Computed properties of NbZr3O8 (P-4m2)

This crystal was built from HfZr3O8 (P-4m2; itself made from ZrO2 by substitution) by replacing Hf by Nb.

Method
The geometry is from PBEsol (VASP, 520 eV cutoff) under symmetry constraints. Values from the machine-learned potential MACE-MPA-0 follow a separate relaxation.

Computing times, on virtual CPUs of a shared server
Method | k-points | One run
PBEsol (VASP) | 9×9×3 | 2.9 min on 2 CPUs
MACE-MPA-0 | n/a | under 1 s on 1 CPU
One run is the wall time to compute the 12-atom cell from scratch, at fixed geometry with those k-points, plus any analysis of its bands, orbitals and charges, which differs between methods.

The density of states is a broadened average over interpolated bands, and can be 20% or more from the value at the Fermi level itself. The orbitals' densities at the program's own Fermi level add up to more than the PBEsol density of states. Two such values in three are over 10% too low, and some by half.

Structure
The crystal is tetragonal (P-4m2). Its primitive cell in fractional coordinates:
a, b, c = 3.573, 3.573, 10.235 Å; α, β, γ = 90°, 90°, 90°
O 0 0.5 0.8969
O 0 0.5 0.15
O 0.5 0 0.1031
O 0.5 0 0.85
O 0 0.5 0.4029
O 0 0.5 0.6436
O 0.5 0 0.5971
O 0.5 0 0.3564
Zr 0 0 0.7471
Zr 0.5 0.5 0
Zr 0 0 0.2529
Nb 0.5 0.5 0.5

Stability
At 0 K, MACE-MPA-0 finds it unstable, with imaginary vibration at the zone centre (down to 66i cm⁻¹).

Properties
Method | Formation energy (eV/atom) | Volume per atom (Å³) | Density of states within 0.4 eV of E_F (states/eV per atom)
PBEsol | −3.266 | 10.89 | 0.25
MACE-MPA-0 | −3.234 | 11.51 | n/a

It has no band gap in PBEsol, and the states at the Fermi level are mainly Nb d.